Relaxed structures from a DFT study of In on Y's site in YOF (R-3m)

They can include metastable forms and reference structures, such as a clean host or a free molecule. Learned potentials proposed many of the starting structures, and made any amorphous part.

A periodic cell (F22InO22Y21), relaxed in r2SCAN:
66
Lattice="7.5924 -6.5752 0 -7.5924 -2.1917 6.2998 -1.8981 -7.6711 -6.2998" pbc="T T T"
F 0.017 -8.792 -5.625
Y 3.802 -13.158 -4.574
Y -1.895 -9.851 -4.572
Y 1.897 -9.868 -4.555
O -1.902 -7.666 -4.09
O 3.794 -10.995 -3.989
O -0.016 -10.948 -3.978
O 1.88 -7.656 -4
O -0.001 -13.154 -2.284
O -5.709 -9.867 -2.306
O 1.913 -9.868 -2.302
O 5.691 -9.839 -2.312
O -1.896 -9.756 -2.245
O -3.708 -6.63 -2.232
O -0.087 -6.634 -2.239
In -1.899 -7.67 -1.801
Y 3.816 -10.967 -1.725
Y -3.799 -10.945 -1.73
Y 0.005 -10.94 -1.722
Y -5.678 -7.682 -1.723
Y 1.886 -7.682 -1.728
Y 5.688 -7.659 -1.749
Y -0.019 -4.393 -1.721
F -5.684 -12.05 -0.696
F -1.909 -12.014 -0.713
F 1.915 -12.049 -0.707
F -7.591 -8.777 -0.677
F 3.784 -8.779 -0.693
F 1.877 -5.488 -0.712
F -0.007 -2.196 -0.683
F -3.886 -8.829 -0.639
F 0.094 -8.824 -0.63
F -1.895 -5.369 -0.648
F -1.898 -7.663 0.522
F -1.893 -14.205 0.66
F -3.805 -11.001 0.723
F -0.001 -11.018 0.703
F 5.669 -7.684 0.669
F -5.717 -7.647 0.691
F 1.939 -7.641 0.71
F -3.812 -4.367 0.712
F 0.033 -4.374 0.699
F 3.771 -4.379 0.684
Y -1.9 -12.059 1.737
Y -7.603 -8.773 1.727
Y -3.803 -8.767 1.717
Y -0.003 -8.763 1.713
Y 3.795 -8.762 1.738
Y -5.701 -5.485 1.744
Y -1.896 -5.472 1.72
Y 1.9 -5.473 1.75
O 1.882 -9.86 2.284
O -1.9 -9.837 2.263
O -7.597 -6.608 2.323
O -3.782 -6.585 2.276
O -0.014 -6.58 2.274
O 3.821 -6.553 2.317
O -1.877 -3.278 2.305
O -3.801 -8.769 4.009
O -0.007 -8.76 4.011
O -5.697 -5.483 4.005
O -1.901 -5.478 4.005
Y -3.796 -6.574 4.556
Y -0.005 -6.568 4.557
Y -5.705 -3.289 4.556
F -1.905 -7.663 5.63

A periodic cell (F22InO22Y21, charge +2), relaxed in r2SCAN:
66
Lattice="7.5924 -6.5752 0 -7.5924 -2.1917 6.2998 -1.8981 -7.6711 -6.2998" pbc="T T T"
F -0.115 -8.704 -5.503
Y 3.648 -13.062 -4.804
Y -1.937 -9.911 -4.558
Y 1.846 -9.821 -4.541
O -1.997 -7.616 -4.123
O -0.042 -10.971 -4.013
O 3.736 -10.978 -3.959
O 1.886 -7.623 -3.993
O 1.919 -14.159 -3.909
O -2.86 -7.114 -3.012
O -5.724 -9.892 -2.261
O 1.866 -9.818 -2.265
O 5.709 -9.829 -2.289
O -0.046 -13.152 -2.24
O -1.85 -9.768 -2.247
O -0.069 -6.667 -2.228
Y 5.711 -7.651 -1.754
Y -0.002 -10.961 -1.746
Y -3.806 -10.923 -1.705
Y 3.818 -10.768 -1.706
Y -5.846 -7.781 -1.677
Y 1.913 -7.639 -1.713
Y -0.044 -4.41 -1.709
In -1.682 -7.803 -1.442
F 2.355 -12.308 -1.08
F -2.106 -5.59 -0.756
F -1.938 -11.987 -0.679
F 3.789 -8.734 -0.697
F -3.786 -8.55 -0.736
F 1.852 -5.489 -0.686
F -5.756 -12.019 -0.633
F -7.619 -8.78 -0.643
F -0.019 -2.204 -0.644
F 0.072 -8.824 -0.543
F 0.165 -11.145 0.57
F 3.724 -4.36 0.64
F -1.939 -14.2 0.664
F -3.831 -10.906 0.687
F -1.855 -7.674 0.704
F -5.759 -7.622 0.694
F 5.631 -7.642 0.667
F -0.096 -4.412 0.667
F -3.849 -4.32 0.7
F 1.951 -7.637 0.752
Y -1.899 -12.065 1.729
Y -3.793 -8.76 1.742
Y 0.037 -8.751 1.803
Y -7.573 -8.72 1.771
Y 3.786 -8.742 1.78
Y -5.694 -5.476 1.791
Y -1.937 -5.457 1.756
Y 1.864 -5.477 1.763
O -1.857 -9.876 2.251
O 1.886 -9.863 2.343
O -7.617 -6.594 2.346
O -3.805 -6.571 2.283
O -0.031 -6.556 2.312
O -1.904 -3.261 2.325
O -3.788 -8.758 3.994
O -5.738 -5.495 4.021
O -1.945 -5.428 4.024
O -0.006 -8.742 4.054
Y -3.839 -6.552 4.543
Y -0.047 -6.533 4.573
Y -5.735 -3.315 4.609
F -1.939 -7.635 5.552

A periodic cell (F22InO22Y21, charge -2), relaxed in r2SCAN:
66
Lattice="7.5924 -6.5752 0 -7.5924 -2.1917 6.2998 -1.8981 -7.6711 -6.2998" pbc="T T T"
F 0.059 -8.807 -5.66
Y 3.82 -13.17 -4.56
Y -1.872 -9.883 -4.567
Y 1.948 -9.879 -4.592
O -1.876 -7.693 -4.191
O 1.94 -7.709 -4.054
O 0.081 -10.967 -4.039
O 3.847 -10.963 -4.043
O -1.884 -10.118 -2.386
O -3.987 -6.474 -2.363
O 0.224 -6.465 -2.365
O 0.023 -13.16 -2.289
O 1.951 -9.878 -2.348
O 5.7 -9.838 -2.319
Y -3.788 -10.964 -1.76
Y 0.032 -10.963 -1.756
Y 3.809 -10.967 -1.753
Y 1.915 -7.687 -1.755
Y -5.683 -7.685 -1.749
In -1.883 -7.685 -1.723
Y 5.699 -7.677 -1.744
Y -0.001 -4.384 -1.737
F -5.675 -12.074 -0.713
F -1.88 -12.107 -0.677
F -7.582 -8.784 -0.701
F 3.793 -8.776 -0.698
F -0.007 -2.179 -0.693
F 1.856 -12.032 -0.642
F -4.041 -8.907 -0.592
F 0.252 -8.911 -0.608
F 1.964 -5.446 -0.642
F -1.886 -5.207 -0.572
F 5.657 -7.697 0.649
F -1.867 -14.24 0.657
F -3.748 -11.017 0.667
F -0.039 -10.982 0.711
F -5.736 -7.629 0.716
F 1.923 -7.636 0.692
F -3.873 -4.384 0.7
F 0.077 -4.369 0.715
F 3.861 -4.393 0.673
F -1.901 -7.654 0.982
Y -1.888 -12.054 1.719
Y -7.574 -8.774 1.741
Y -3.791 -8.762 1.725
Y -0.011 -8.754 1.724
Y 3.778 -8.783 1.709
Y -5.723 -5.473 1.735
Y -1.9 -5.48 1.731
Y 1.932 -5.478 1.734
O -1.933 -3.293 2.243
O -1.905 -9.878 2.298
O 1.863 -9.861 2.287
O -7.612 -6.556 2.287
O -3.84 -6.552 2.31
O 3.798 -6.613 2.265
O 0.045 -6.546 2.304
O -3.784 -8.764 4.007
O -0.002 -8.762 4.003
O -5.703 -5.466 4.022
O -1.893 -5.493 4.001
O -3.821 -2.224 3.956
Y -3.801 -6.576 4.556
Y 0.014 -6.565 4.562
Y -5.697 -3.283 4.557
F -1.883 -7.672 5.594

A periodic cell (F22InO22Y21, charge -1, atomic moments summing to 0.8 μB), relaxed in r2SCAN:
66
Lattice="7.5924 -6.5752 0 -7.5924 -2.1917 6.2998 -1.8981 -7.6711 -6.2998" pbc="T T T"
F 0.026 -8.791 -5.638
Y 3.798 -13.155 -4.572
Y -1.893 -9.875 -4.573
Y 1.917 -9.866 -4.572
O -1.893 -7.676 -4.121
O 0.026 -10.954 -4.01
O 3.812 -10.972 -4.016
O 1.907 -7.678 -4.027
O 0.011 -13.15 -2.282
O -5.716 -9.875 -2.321
O -1.896 -9.927 -2.323
O 1.923 -9.867 -2.321
O 5.688 -9.846 -2.307
O -3.842 -6.554 -2.309
O 0.056 -6.552 -2.312
In -1.896 -7.678 -1.84
Y 3.805 -10.971 -1.736
Y -3.797 -10.949 -1.744
Y 0.011 -10.946 -1.734
Y -5.68 -7.677 -1.733
Y 1.892 -7.68 -1.738
Y 5.687 -7.67 -1.74
Y -0.018 -4.393 -1.729
F -5.687 -12.055 -0.7
F -1.901 -12.058 -0.694
F 1.887 -12.036 -0.673
F -7.587 -8.775 -0.688
F 3.784 -8.777 -0.69
F 1.911 -5.465 -0.674
F -0.015 -2.186 -0.686
F -3.95 -8.857 -0.616
F 0.147 -8.853 -0.616
F -1.898 -5.31 -0.609
F -1.886 -14.227 0.663
F -3.778 -11.002 0.696
F -0.026 -10.996 0.704
F 5.663 -7.686 0.665
F -5.728 -7.634 0.702
F 1.923 -7.637 0.7
F -3.846 -4.378 0.709
F 0.045 -4.37 0.708
F 3.809 -4.382 0.68
F -1.906 -7.659 0.839
Y -1.899 -12.056 1.732
Y -7.584 -8.764 1.729
Y -3.79 -8.758 1.725
Y -0.02 -8.751 1.724
Y 3.782 -8.772 1.726
Y -5.719 -5.471 1.742
Y -1.907 -5.488 1.728
Y 1.912 -5.474 1.744
O -1.905 -9.869 2.296
O 1.868 -9.855 2.289
O -7.609 -6.577 2.304
O -3.829 -6.561 2.306
O 0.02 -6.554 2.302
O 3.803 -6.581 2.29
O -1.911 -3.288 2.275
O -3.799 -8.764 4.013
O -0.012 -8.757 4.014
O -5.711 -5.469 4.019
O -1.902 -5.483 4.008
Y -3.808 -6.57 4.561
Y 0.001 -6.563 4.564
Y -5.707 -3.28 4.558
F -1.902 -7.665 5.614

A periodic cell (F22InO22Y21, charge +1, atomic moments summing to 0.8 μB), relaxed in r2SCAN:
66
Lattice="7.5924 -6.5752 0 -7.5924 -2.1917 6.2998 -1.8981 -7.6711 -6.2998" pbc="T T T"
F -0.121 -8.706 -5.527
Y 3.718 -13.108 -4.678
Y -1.923 -9.902 -4.554
Y 1.879 -9.846 -4.55
O -0.015 -10.954 -3.988
O 3.774 -10.988 -3.995
O -2.008 -7.606 -3.997
O 1.88 -7.645 -4.004
O -0.001 -13.166 -2.286
O -5.706 -9.876 -2.314
O 1.915 -9.854 -2.285
O -1.881 -9.781 -2.254
O 5.698 -9.836 -2.328
O -3.544 -6.717 -2.339
O -0.076 -6.637 -2.25
Y 5.698 -7.662 -1.759
Y 0.029 -10.969 -1.729
Y -3.808 -10.948 -1.713
Y 3.848 -10.924 -1.743
Y -5.7 -7.726 -1.738
In -1.79 -7.743 -1.667
Y 1.907 -7.675 -1.724
Y -0.017 -4.385 -1.72
F 2.049 -12.134 -0.824
F -1.902 -12.028 -0.701
F -7.564 -8.778 -0.684
F 3.812 -8.783 -0.694
F 1.868 -5.486 -0.711
F -0.002 -2.21 -0.685
F -5.75 -12.002 -0.646
F -3.871 -8.799 -0.648
F 0.052 -8.806 -0.636
F -1.909 -5.37 -0.646
F 0.066 -11.044 0.647
F -1.9 -7.654 0.553
F -1.89 -14.25 0.663
F -3.804 -10.992 0.714
F 1.935 -7.652 0.698
F 5.705 -7.666 0.67
F -5.729 -7.639 0.697
F -3.83 -4.363 0.709
F 0.017 -4.368 0.71
F 3.754 -4.365 0.658
Y -1.894 -12.053 1.717
Y -3.798 -8.77 1.72
Y 0.015 -8.762 1.732
Y 3.793 -8.768 1.731
Y -7.575 -8.723 1.743
Y -5.686 -5.48 1.743
Y -1.91 -5.471 1.729
Y 1.882 -5.477 1.741
O -1.879 -9.848 2.244
O 1.883 -9.855 2.299
O -7.597 -6.589 2.323
O -3.782 -6.589 2.274
O -0.023 -6.577 2.278
O 3.814 -6.54 2.312
O -1.89 -3.283 2.31
O -3.793 -8.773 4.003
O -0.008 -8.754 4.018
O -5.697 -5.48 3.995
O -1.921 -5.464 4.024
Y -3.814 -6.573 4.546
Y -0.009 -6.561 4.554
Y -5.715 -3.288 4.563
F -1.917 -7.657 5.609

A periodic cell (F22InO22Y21, charge +3, atomic moments summing to 0.9 μB), relaxed in r2SCAN:
66
Lattice="7.5924 -6.5752 0 -7.5924 -2.1917 6.2998 -1.8981 -7.6711 -6.2998" pbc="T T T"
F -0.171 -8.677 -5.439
Y 3.582 -13.005 -4.883
Y -1.919 -9.99 -4.59
Y 1.841 -9.808 -4.541
O -2.111 -7.563 -4.051
O -0.042 -10.991 -4.004
O 1.897 -7.62 -3.991
O 1.976 -14.136 -3.882
O 3.733 -11.008 -3.943
O -2.887 -7.103 -3.007
O -5.707 -9.874 -2.255
O 1.871 -9.814 -2.274
O 5.703 -9.846 -2.284
O -1.83 -9.733 -2.267
O -0.106 -6.701 -2.269
O -0.041 -13.162 -2.247
Y 0.019 -10.974 -1.726
Y -3.806 -10.927 -1.693
Y 3.807 -10.754 -1.672
Y 5.717 -7.657 -1.747
Y 1.924 -7.639 -1.702
Y -0.039 -4.409 -1.722
Y -5.851 -7.771 -1.649
In -1.627 -7.839 -1.376
F 2.285 -12.26 -1.011
F -3.749 -8.499 -0.771
F -2.146 -5.661 -0.801
F -1.928 -11.998 -0.681
F 3.804 -8.716 -0.674
F 1.827 -5.5 -0.703
F -5.778 -11.999 -0.615
F -7.615 -8.786 -0.636
F -0.003 -2.222 -0.646
F 0.119 -8.825 -0.531
F 0.144 -11.123 0.601
F 3.678 -4.347 0.619
F -1.939 -14.251 0.692
F -3.823 -10.91 0.693
F -1.829 -7.694 0.734
F -5.732 -7.641 0.699
F 5.69 -7.619 0.697
F -0.105 -4.436 0.66
F -3.81 -4.317 0.706
F 1.982 -7.626 0.774
Y -1.888 -12.065 1.729
Y -3.77 -8.767 1.748
Y -7.506 -8.704 1.737
Y 0.056 -8.766 1.816
Y 3.81 -8.745 1.788
Y -5.683 -5.466 1.77
Y -1.938 -5.471 1.762
Y 1.854 -5.498 1.765
O -1.846 -9.89 2.268
O 1.916 -9.861 2.346
O -7.605 -6.603 2.336
O -3.803 -6.576 2.276
O -0.027 -6.56 2.323
O -1.883 -3.266 2.338
O -3.786 -8.762 3.991
O -5.74 -5.496 4.004
O -1.951 -5.423 4.025
O 0.004 -8.751 4.06
Y -3.85 -6.551 4.525
Y -0.049 -6.541 4.574
Y -5.725 -3.316 4.607
F -1.952 -7.629 5.52

A periodic cell (F44InO44Y43), relaxed in r2SCAN:
132
Lattice="-1.8981 -1.0959 12.5995 -11.3886 2.1917 -6.2998 3.7962 -10.9587 -6.2998" pbc="T T T"
O -7.591 -8.765 -10.388
O -7.592 -4.371 -8.599
O -5.776 -7.724 -8.537
In -7.592 -8.768 -8.104
Y -3.809 -8.784 -8.01
Y -5.716 -5.487 -8.014
F -1.897 -9.872 -6.976
F -3.814 -6.586 -6.995
F -9.482 -3.284 -6.978
F -7.591 -6.471 -6.947
F -7.592 -8.765 -5.767
F -3.766 -8.752 -5.591
F 0.001 -8.768 -5.609
F -9.516 -5.464 -5.592
F -5.67 -5.469 -5.593
F -1.902 -5.489 -5.611
F -7.603 -2.181 -5.6
F -9.47 1.08 -5.624
Y -5.687 -9.865 -4.587
Y 1.908 -9.87 -4.576
Y -7.591 -6.574 -4.585
Y -3.794 -6.577 -4.559
Y -5.692 -3.289 -4.557
Y -7.593 0.001 -4.558
Y -1.887 -9.863 -4.549
Y 0.004 -6.584 -4.548
Y -9.495 -3.281 -4.549
O -5.707 -7.68 -4.022
O -1.89 -7.671 -3.993
O 1.901 -7.697 -3.985
O -7.595 -4.383 -4.008
O -3.791 -4.385 -3.998
O -9.511 -1.081 -3.983
O -5.692 -1.097 -4.007
O -5.688 -9.863 -2.296
O -1.89 -9.869 -2.279
O -7.589 -6.575 -2.293
O -3.798 -6.583 -2.289
O 0.011 -6.581 -2.275
O -9.487 -3.278 -2.281
O -5.693 -3.293 -2.287
O -1.892 -3.292 -2.285
O -7.576 -0.008 -2.297
O -3.789 -0.002 -2.285
O 1.982 -9.913 -2.236
O -11.388 0.096 -2.24
Y -9.482 -7.672 -1.742
Y -5.696 -7.675 -1.74
Y -1.892 -7.676 -1.724
Y 1.921 -7.677 -1.712
Y -7.592 -4.385 -1.733
Y -3.793 -4.388 -1.729
Y 0.005 -4.388 -1.729
Y -9.481 -1.075 -1.714
Y -5.684 -1.102 -1.732
Y -1.892 -1.099 -1.737
F -7.59 -8.772 -0.677
F -3.795 -8.768 -0.677
F 0.018 -8.779 -0.694
F -9.489 -5.469 -0.689
F -5.689 -5.48 -0.677
F -1.896 -5.482 -0.676
F -7.582 -2.191 -0.675
F -3.798 -2.202 -0.685
F 0.006 -2.189 -0.68
F -9.397 1.04 -0.644
F -0.023 -10.943 0.705
F -5.695 -7.67 0.687
F -1.893 -7.673 0.694
F -9.483 -7.643 0.669
F -7.591 -4.401 0.698
F -3.784 -4.383 0.702
F 0.002 -4.381 0.69
F -9.49 -1.126 0.705
F -5.677 -1.095 0.702
F -1.918 -1.111 0.676
Y -7.599 -8.773 1.727
Y -0.002 -8.767 1.741
Y -9.488 -5.484 1.741
Y -5.694 -5.487 1.749
Y -11.387 -2.194 1.738
Y -7.59 -2.196 1.741
Y -3.793 -2.195 1.743
Y 0.002 -2.18 1.727
Y -3.803 -8.766 1.751
Y -1.893 -5.475 1.753
O -5.715 -9.851 2.318
O -1.906 -9.859 2.302
O 1.913 -9.87 2.276
O -7.59 -6.602 2.317
O -3.793 -6.575 2.302
O -0.004 -6.571 2.306
O -9.489 -3.292 2.294
O -5.694 -3.297 2.292
O -1.875 -3.277 2.319
O -11.386 0.017 2.274
O -7.586 -0.001 2.292
O -3.77 0.008 2.317
O -3.803 -8.771 4.025
O 0.007 -8.77 4.009
O -5.701 -5.486 4.021
O -1.901 -5.473 4.025
O -11.389 -2.181 4.006
O -7.59 -2.193 4.011
O -3.809 -2.203 4.002
Y -1.899 -9.863 4.571
Y -3.798 -6.577 4.575
Y 0.002 -6.571 4.572
Y -9.491 -3.282 4.566
Y -5.701 -3.296 4.569
Y -1.904 -3.269 4.588
Y -11.383 0.01 4.555
Y -7.589 0.001 4.567
Y -3.78 -0.019 4.586
F 0.006 -10.96 5.624
F -1.894 -7.673 5.622
F -7.605 -4.385 5.622
F -3.8 -4.383 5.622
F 0.002 -4.367 5.604
F -9.483 -1.097 5.612
F -5.695 -1.102 5.623
F -1.987 -1.152 5.654
F 0.002 -6.582 6.996
F -5.696 -3.293 6.99
F -1.894 -3.32 7.006
F -7.602 0.005 6.999
Y -3.794 -4.39 8.043
Y -5.695 -1.095 8.041
Y -1.899 -1.097 8.013
O -1.896 -5.492 8.6
O -3.795 -2.195 8.588
O -1.897 -1.096 10.305

A periodic cell (F44InO44Y43, charge +2), relaxed in r2SCAN:
132
Lattice="-1.8981 -1.0959 12.5995 -11.3886 2.1917 -6.2998 3.7962 -10.9587 -6.2998" pbc="T T T"
O -7.653 -8.726 -10.434
O -5.716 -7.772 -8.555
O -7.542 -4.362 -8.587
Y -3.731 -8.787 -8.022
Y -5.68 -5.51 -8.033
In -7.325 -8.918 -7.763
F -7.768 -6.705 -7.074
F -1.88 -9.875 -6.984
F -3.793 -6.598 -7.005
F -9.463 -3.258 -6.993
F -0.025 -8.74 -5.665
F -5.748 -5.541 -5.668
F -7.51 -8.805 -5.62
F -3.751 -8.766 -5.585
F -1.886 -5.497 -5.627
F -9.524 -5.45 -5.623
F -7.583 -2.194 -5.606
F -9.573 1.143 -5.532
Y 1.79 -9.792 -4.83
Y -7.574 -6.574 -4.562
Y -3.787 -6.585 -4.58
Y -0.002 -6.546 -4.557
Y -5.689 -3.292 -4.568
Y -5.65 -9.886 -4.506
Y -1.903 -9.862 -4.538
Y -9.471 -3.295 -4.542
Y -7.581 -0.008 -4.549
O -5.68 -7.681 -4.003
O -1.869 -7.674 -4.006
O -7.582 -4.398 -4.012
O -3.802 -4.4 -4.033
O -9.488 -1.107 -3.99
O -5.692 -1.104 -4.007
O 1.869 -7.733 -3.939
O 2.871 -10.413 -3.026
O -5.686 -9.864 -2.257
O -7.571 -6.576 -2.297
O -3.773 -6.576 -2.306
O 0.003 -6.531 -2.266
O -9.461 -3.296 -2.279
O -5.68 -3.297 -2.295
O -1.902 -3.292 -2.311
O -7.57 -0.01 -2.29
O -3.79 -0.007 -2.298
O -1.914 -9.868 -2.241
O -11.314 0.071 -2.246
Y -9.45 -7.666 -1.753
Y -1.904 -7.652 -1.76
Y -1.897 -1.114 -1.766
Y -5.674 -7.663 -1.733
Y 1.949 -7.486 -1.705
Y -7.567 -4.393 -1.725
Y -3.791 -4.384 -1.742
Y -0.008 -4.348 -1.742
Y -9.434 -1.13 -1.711
Y -5.673 -1.111 -1.729
F 0.484 -9.034 -1.076
F -7.584 -8.761 -0.666
F -3.792 -8.735 -0.668
F -9.472 -5.478 -0.683
F -5.666 -5.484 -0.682
F -1.903 -5.481 -0.665
F -7.552 -2.198 -0.658
F -3.792 -2.198 -0.688
F -0.008 -2.187 -0.669
F -9.363 1.029 -0.59
F -1.696 -7.785 0.557
F -0.032 -10.931 0.678
F -5.687 -7.666 0.699
F -9.507 -7.648 0.664
F -7.577 -4.412 0.708
F -3.774 -4.361 0.706
F 0.026 -4.384 0.686
F -9.469 -1.126 0.716
F -5.639 -1.078 0.732
F -1.931 -1.082 0.664
Y -3.765 -8.779 1.714
Y -7.515 -8.732 1.73
Y -9.468 -5.484 1.736
Y -5.659 -5.482 1.727
Y -1.863 -5.477 1.732
Y 0.014 -2.26 1.736
Y -11.365 -2.185 1.741
Y -3.778 -2.195 1.737
Y 0.038 -8.776 1.77
Y -7.574 -2.205 1.752
O -3.728 -6.596 2.247
O -5.665 -9.854 2.295
O -1.883 -9.862 2.29
O 1.936 -9.874 2.268
O -7.575 -6.604 2.312
O 0.011 -6.572 2.309
O -9.478 -3.298 2.304
O -5.676 -3.298 2.303
O -1.856 -3.281 2.307
O -11.376 0.008 2.3
O -7.566 -0.013 2.323
O -3.741 0.068 2.374
O -3.776 -8.764 3.998
O 0.029 -8.77 3.995
O -5.673 -5.518 3.995
O -1.876 -5.459 4.015
O -11.382 -2.18 4.011
O -7.581 -2.194 4.031
O -3.785 -2.242 4.012
Y -1.901 -9.855 4.522
Y -3.76 -6.58 4.555
Y 0.019 -6.576 4.577
Y -9.464 -3.255 4.574
Y -5.697 -3.342 4.57
Y -1.869 -3.285 4.576
Y -3.92 -0.128 4.607
Y -11.394 0.005 4.573
Y -7.605 -0.003 4.598
F 0 -10.952 5.531
F -1.867 -0.872 5.533
F -1.867 -7.665 5.602
F -7.568 -4.414 5.617
F -3.779 -4.396 5.616
F 0.023 -4.382 5.614
F -5.691 -1.135 5.612
F -9.521 -1.08 5.655
F -1.879 -3.211 6.931
F 0.019 -6.61 7.019
F -5.689 -3.293 6.983
F -7.575 -0.005 6.985
Y -3.803 -4.388 8.011
Y -5.697 -1.108 8.045
Y -1.89 -1.101 8.038
O -1.892 -5.454 8.571
O -3.785 -2.192 8.568
O -1.892 -1.098 10.303

A periodic cell (F44InO44Y43, charge -2), relaxed in r2SCAN:
132
Lattice="-1.8981 -1.0959 12.5995 -11.3886 2.1917 -6.2998 3.7962 -10.9587 -6.2998" pbc="T T T"
O -7.596 -8.772 -10.486
O -5.483 -7.554 -8.674
O -7.594 -4.358 -8.631
In -7.595 -8.774 -8.024
Y -3.797 -8.777 -8.048
Y -5.699 -5.483 -8.044
F -1.893 -9.873 -6.985
F -9.483 -3.287 -6.974
F -3.748 -6.542 -6.936
F -7.589 -6.29 -6.87
F -0.01 -8.762 -5.613
F -3.75 -8.72 -5.582
F -9.563 -5.466 -5.574
F -5.624 -5.457 -5.575
F -1.871 -5.464 -5.589
F -7.568 -2.211 -5.634
F -9.446 1.064 -5.65
F -7.596 -8.763 -5.288
Y -5.704 -9.856 -4.573
Y -1.901 -9.862 -4.566
Y 1.888 -9.867 -4.556
Y -7.596 -6.584 -4.568
Y -3.774 -6.568 -4.552
Y -9.496 -3.289 -4.567
Y -5.682 -3.301 -4.575
Y -7.57 -0.014 -4.594
Y 0.011 -6.58 -4.549
O -9.443 -1.109 -4.053
O -1.878 -7.668 -3.984
O -5.65 -7.644 -3.983
O 1.91 -7.641 -4.036
O -7.594 -4.382 -4.019
O -3.772 -4.371 -3.988
O -5.664 -1.115 -4.03
O 1.684 -9.751 -2.366
O -11.394 -0.246 -2.378
O -5.693 -9.865 -2.291
O -1.912 -9.866 -2.291
O -7.597 -6.576 -2.288
O -3.779 -6.569 -2.268
O 0.004 -6.571 -2.272
O -9.491 -3.293 -2.303
O -5.698 -3.296 -2.303
O -1.892 -3.285 -2.279
O -7.555 -0.022 -2.349
O -3.794 -0.002 -2.295
Y -7.599 -4.382 -1.75
Y -9.489 -1.093 -1.754
Y -5.697 -1.099 -1.756
Y -9.504 -7.664 -1.729
Y -5.691 -7.671 -1.739
Y -1.885 -7.678 -1.721
Y 1.903 -7.678 -1.734
Y -3.793 -4.383 -1.731
Y 0.005 -4.387 -1.717
Y -1.896 -1.093 -1.727
F -7.588 -8.767 -0.703
F -3.799 -8.77 -0.686
F -9.502 -5.457 -0.71
F -5.705 -5.482 -0.701
F -1.895 -5.476 -0.675
F -7.596 -2.19 -0.704
F -3.82 -2.207 -0.713
F -0.003 -2.193 -0.695
F -0.059 -8.746 -0.633
F -9.234 0.949 -0.588
F -7.603 -4.367 0.648
F -1.952 -1.118 0.649
F -0.057 -10.914 0.73
F -5.695 -7.667 0.677
F -1.934 -7.657 0.705
F -9.493 -7.629 0.653
F -3.827 -4.404 0.663
F -0.003 -4.39 0.687
F -9.515 -1.144 0.717
F -5.724 -1.105 0.657
Y -7.592 -8.769 1.734
Y -3.812 -8.771 1.738
Y -9.495 -5.47 1.715
Y -5.716 -5.486 1.726
Y -1.92 -5.471 1.742
Y -11.392 -2.203 1.744
Y -7.608 -2.19 1.717
Y -3.822 -2.201 1.709
Y -0.004 -2.202 1.736
Y -0.025 -8.754 1.751
O -5.664 -9.9 2.246
O -1.953 -3.3 2.247
O -1.925 -9.857 2.312
O 1.847 -9.834 2.32
O -3.816 -6.575 2.296
O -0.028 -6.556 2.308
O -7.611 -6.538 2.252
O -9.49 -3.285 2.288
O -5.726 -3.302 2.265
O -11.394 -0.043 2.317
O -7.594 -0.002 2.285
O -3.838 -0.034 2.254
O -3.797 -8.763 4.013
O -0.028 -8.751 4.031
O -5.699 -5.473 4
O -1.924 -5.482 4.014
O -11.384 -2.208 4.03
O -7.589 -2.193 3.992
O -3.837 -2.216 3.956
Y -5.698 -3.291 4.548
Y -1.911 -9.863 4.574
Y -3.818 -6.576 4.57
Y -0.014 -6.553 4.569
Y -9.483 -3.3 4.556
Y -1.911 -3.284 4.555
Y -11.39 -0.005 4.57
Y -7.591 -0.005 4.556
Y -3.802 -0.01 4.556
F -0.012 -10.952 5.602
F -1.915 -7.667 5.625
F -7.587 -4.378 5.609
F -3.811 -4.39 5.621
F -0.002 -4.431 5.649
F -9.463 -1.109 5.589
F -5.695 -1.115 5.61
F -2.164 -1.242 5.726
F -0.014 -6.578 6.986
F -1.883 -3.354 7.016
F -5.681 -3.298 6.98
F -7.561 -0.009 6.961
Y -3.78 -4.382 8.043
Y -5.685 -1.093 8.031
Y -1.894 -1.086 8.035
O -1.897 -5.494 8.624
O -3.795 -2.197 8.595
O -1.901 -1.092 10.317
